Relaxed structures: CaZnGa3

In CaZnGa3, every Zn atom was replaced by Mg or Cd. Each began in the structure of CaZnGa3, and the atoms and the lattice relaxed within its symmetry.

CaZnGa3 (I-4m2), relaxed in AM05 (VASP):
{"group": "I-4m2", "cell": {"a": 4.15, "c": 10.889}, "sites": [["Ca", "2a", 0, 0, 0], ["Ga", "2d", 0, 0.5, 0.75], ["Ga", "4e", 0, 0, 0.3877], ["Zn", "2c", 0, 0.5, 0.25]]}

CaZnGa3 (I-4m2), relaxed in BEEF-vdW (VASP):
{"group": "I-4m2", "cell": {"a": 4.275, "c": 11.131}, "sites": [["Ca", "2a", 0, 0, 0], ["Ga", "2d", 0, 0.5, 0.75], ["Ga", "4e", 0, 0, 0.3874], ["Zn", "2c", 0, 0.5, 0.25]]}

CaZnGa3 (I-4m2), relaxed in MS2 (VASP):
{"group": "I-4m2", "cell": {"a": 4.154, "c": 10.857}, "sites": [["Ca", "2a", 0, 0, 0], ["Ga", "2d", 0, 0.5, 0.75], ["Ga", "4e", 0, 0, 0.3867], ["Zn", "2c", 0, 0.5, 0.25]]}

CaZnGa3 (I-4m2), relaxed in HSE12 (our DFT code):
{"group": "I-4m2", "cell": {"a": 4.203, "c": 11.025}, "sites": [["Ca", "2a", 0, 0, 0], ["Ga", "2d", 0, 0.5, 0.75], ["Ga", "4e", 0, 0, 0.3878], ["Zn", "2c", 0, 0.5, 0.25]]}

CaMgGa3 (I-4m2), relaxed in AM05 (VASP):
{"group": "I-4m2", "cell": {"a": 4.233, "c": 11.379}, "sites": [["Ca", "2a", 0, 0, 0], ["Ga", "2d", 0, 0.5, 0.75], ["Ga", "4e", 0, 0, 0.3925], ["Mg", "2c", 0, 0.5, 0.25]]}

CaMgGa3 (I-4m2), relaxed in BEEF-vdW (VASP):
{"group": "I-4m2", "cell": {"a": 4.318, "c": 11.623}, "sites": [["Ca", "2a", 0, 0, 0], ["Ga", "2d", 0, 0.5, 0.75], ["Ga", "4e", 0, 0, 0.3921], ["Mg", "2c", 0, 0.5, 0.25]]}

CaMgGa3 (I-4m2), relaxed in MS2 (VASP):
{"group": "I-4m2", "cell": {"a": 4.248, "c": 11.359}, "sites": [["Ca", "2a", 0, 0, 0], ["Ga", "2d", 0, 0.5, 0.75], ["Ga", "4e", 0, 0, 0.3921], ["Mg", "2c", 0, 0.5, 0.25]]}

CaMgGa3 (I-4m2), relaxed in HSE06 (our DFT code):
{"group": "I-4m2", "cell": {"a": 4.287, "c": 11.431}, "sites": [["Ca", "2a", 0, 0, 0], ["Ga", "2d", 0, 0.5, 0.75], ["Ga", "4e", 0, 0, 0.3919], ["Mg", "2c", 0, 0.5, 0.25]]}

CaMgGa3 (I-4m2), relaxed in HSE12 (our DFT code):
{"group": "I-4m2", "cell": {"a": 4.282, "c": 11.414}, "sites": [["Ca", "2a", 0, 0, 0], ["Ga", "2d", 0, 0.5, 0.75], ["Ga", "4e", 0, 0, 0.3919], ["Mg", "2c", 0, 0.5, 0.25]]}

CaMgGa3 (I-4m2), relaxed in LDA (CP2K):
{"group": "I-4m2", "cell": {"a": 4.193, "c": 11.23}, "sites": [["Ca", "2a", 0, 0, 0], ["Ga", "2d", 0, 0.5, 0.75], ["Ga", "4e", 0, 0, 0.3924], ["Mg", "2c", 0, 0.5, 0.25]]}

CaCdGa3 (I-4m2), relaxed in AM05 (VASP):
{"group": "I-4m2", "cell": {"a": 4.288, "c": 11.176}, "sites": [["Ca", "2a", 0, 0, 0], ["Cd", "2c", 0, 0.5, 0.25], ["Ga", "2d", 0, 0.5, 0.75], ["Ga", "4e", 0, 0, 0.3913]]}

CaCdGa3 (I-4m2), relaxed in BEEF-vdW (VASP):
{"group": "I-4m2", "cell": {"a": 4.42, "c": 11.458}, "sites": [["Ca", "2a", 0, 0, 0], ["Cd", "2c", 0, 0.5, 0.25], ["Ga", "2d", 0, 0.5, 0.75], ["Ga", "4e", 0, 0, 0.3915]]}

CaCdGa3 (I-4m2), relaxed in MS2 (VASP):
{"group": "I-4m2", "cell": {"a": 4.312, "c": 11.125}, "sites": [["Ca", "2a", 0, 0, 0], ["Cd", "2c", 0, 0.5, 0.25], ["Ga", "2d", 0, 0.5, 0.75], ["Ga", "4e", 0, 0, 0.3902]]}

CaCdGa3 (I-4m2), relaxed in HSE12 (our DFT code):
{"group": "I-4m2", "cell": {"a": 4.336, "c": 11.287}, "sites": [["Ca", "2a", 0, 0, 0], ["Cd", "2c", 0, 0.5, 0.25], ["Ga", "2d", 0, 0.5, 0.75], ["Ga", "4e", 0, 0, 0.3913]]}

CaMgGa3 (I-4m2), held on the lattice of CaZnGa3, relaxed in r2SCAN (our DFT code):
{"group": "I-4m2", "cell": {"a": 4.181, "c": 10.904}, "sites": [["Ca", "2a", 0, 0, 0], ["Ga", "2d", 0, 0.5, 0.75], ["Ga", "4e", 0, 0, 0.3913], ["Mg", "2c", 0, 0.5, 0.25]]}

CaMgGa3 (I-4m2), held on the lattice of CaZnGa3, relaxed in PBEsol (our DFT code):
{"group": "I-4m2", "cell": {"a": 4.15, "c": 10.874}, "sites": [["Ca", "2a", 0, 0, 0], ["Ga", "2d", 0, 0.5, 0.75], ["Ga", "4e", 0, 0, 0.3916], ["Mg", "2c", 0, 0.5, 0.25]]}

CaMgGa3 (I-4m2), held on the lattice of CaZnGa3, relaxed in AM05 (VASP):
{"group": "I-4m2", "cell": {"a": 4.15, "c": 10.889}, "sites": [["Ca", "2a", 0, 0, 0], ["Ga", "2d", 0, 0.5, 0.75], ["Ga", "4e", 0, 0, 0.3918], ["Mg", "2c", 0, 0.5, 0.25]]}

CaMgGa3 (I-4m2), held on the lattice of CaZnGa3, relaxed in BEEF-vdW (VASP):
{"group": "I-4m2", "cell": {"a": 4.275, "c": 11.131}, "sites": [["Ca", "2a", 0, 0, 0], ["Ga", "2d", 0, 0.5, 0.75], ["Ga", "4e", 0, 0, 0.3912], ["Mg", "2c", 0, 0.5, 0.25]]}

CaMgGa3 (I-4m2), held on the lattice of CaZnGa3, relaxed in MS2 (VASP):
{"group": "I-4m2", "cell": {"a": 4.154, "c": 10.856}, "sites": [["Ca", "2a", 0, 0, 0], ["Ga", "2d", 0, 0.5, 0.75], ["Ga", "4e", 0, 0, 0.3919], ["Mg", "2c", 0, 0.5, 0.25]]}

CaMgGa3 (I-4m2), held on the lattice of CaZnGa3, relaxed in HSE06 (our DFT code):
{"group": "I-4m2", "cell": {"a": 4.211, "c": 11.031}, "sites": [["Ca", "2a", 0, 0, 0], ["Ga", "2d", 0, 0.5, 0.75], ["Ga", "4e", 0, 0, 0.3914], ["Mg", "2c", 0, 0.5, 0.25]]}

CaMgGa3 (I-4m2), held on the lattice of CaZnGa3, relaxed in HSE12 (our DFT code):
{"group": "I-4m2", "cell": {"a": 4.203, "c": 11.027}, "sites": [["Ca", "2a", 0, 0, 0], ["Ga", "2d", 0, 0.5, 0.75], ["Ga", "4e", 0, 0, 0.3915], ["Mg", "2c", 0, 0.5, 0.25]]}

CaMgGa3 (I-4m2), held on the lattice of CaZnGa3, relaxed in LDA (CP2K):
{"group": "I-4m2", "cell": {"a": 4.1, "c": 10.753}, "sites": [["Ca", "2a", 0, 0, 0], ["Ga", "2d", 0, 0.5, 0.75], ["Ga", "4e", 0, 0, 0.3917], ["Mg", "2c", 0, 0.5, 0.25]]}
